Relaxed structures: TiTaCN

In TiTaCN, every Ti atom was replaced by Zr, Mo or Hf. Each began in the structure of TiTaCN, and the atoms and the lattice relaxed within its symmetry.

MoTaCN (P4/mmm), unstable to distortion according to a learned potential, relaxed in PBEsol (our DFT code):
{"group": "P4/mmm", "cell": {"a": 3.064, "c": 4.417}, "sites": [["C", "1c", 0.5, 0.5, 0], ["Mo", "1a", 0, 0, 0], ["N", "1b", 0, 0, 0.5], ["Ta", "1d", 0.5, 0.5, 0.5]]}

MoTaCN (P4/mmm), unstable to distortion according to a learned potential, relaxed in PBE (VASP):
{"group": "P4/mmm", "cell": {"a": 3.09, "c": 4.463}, "sites": [["C", "1c", 0.5, 0.5, 0], ["Mo", "1a", 0, 0, 0], ["N", "1b", 0, 0, 0.5], ["Ta", "1d", 0.5, 0.5, 0.5]]}

HfTaCN (P4/mmm), relaxed in PBEsol (our DFT code):
{"group": "P4/mmm", "cell": {"a": 3.178, "c": 4.446}, "sites": [["C", "1c", 0.5, 0.5, 0], ["Hf", "1a", 0, 0, 0], ["N", "1b", 0, 0, 0.5], ["Ta", "1d", 0.5, 0.5, 0.5]]}

HfTaCN (P4/mmm), relaxed in PBE (VASP):
{"group": "P4/mmm", "cell": {"a": 3.209, "c": 4.478}, "sites": [["C", "1c", 0.5, 0.5, 0], ["Hf", "1a", 0, 0, 0], ["N", "1b", 0, 0, 0.5], ["Ta", "1d", 0.5, 0.5, 0.5]]}

HfTaCN (P4/mmm), held on the lattice of TiTaCN, relaxed in PBEsol (our DFT code):
{"group": "P4/mmm", "cell": {"a": 3.063, "c": 4.334}, "sites": [["C", "1c", 0.5, 0.5, 0], ["Hf", "1a", 0, 0, 0], ["N", "1b", 0, 0, 0.5], ["Ta", "1d", 0.5, 0.5, 0.5]]}

HfTaCN (P4/mmm), held on the lattice of TiTaCN, relaxed in PBE (VASP):
{"group": "P4/mmm", "cell": {"a": 3.094, "c": 4.376}, "sites": [["C", "1c", 0.5, 0.5, 0], ["Hf", "1a", 0, 0, 0], ["N", "1b", 0, 0, 0.5], ["Ta", "1d", 0.5, 0.5, 0.5]]}
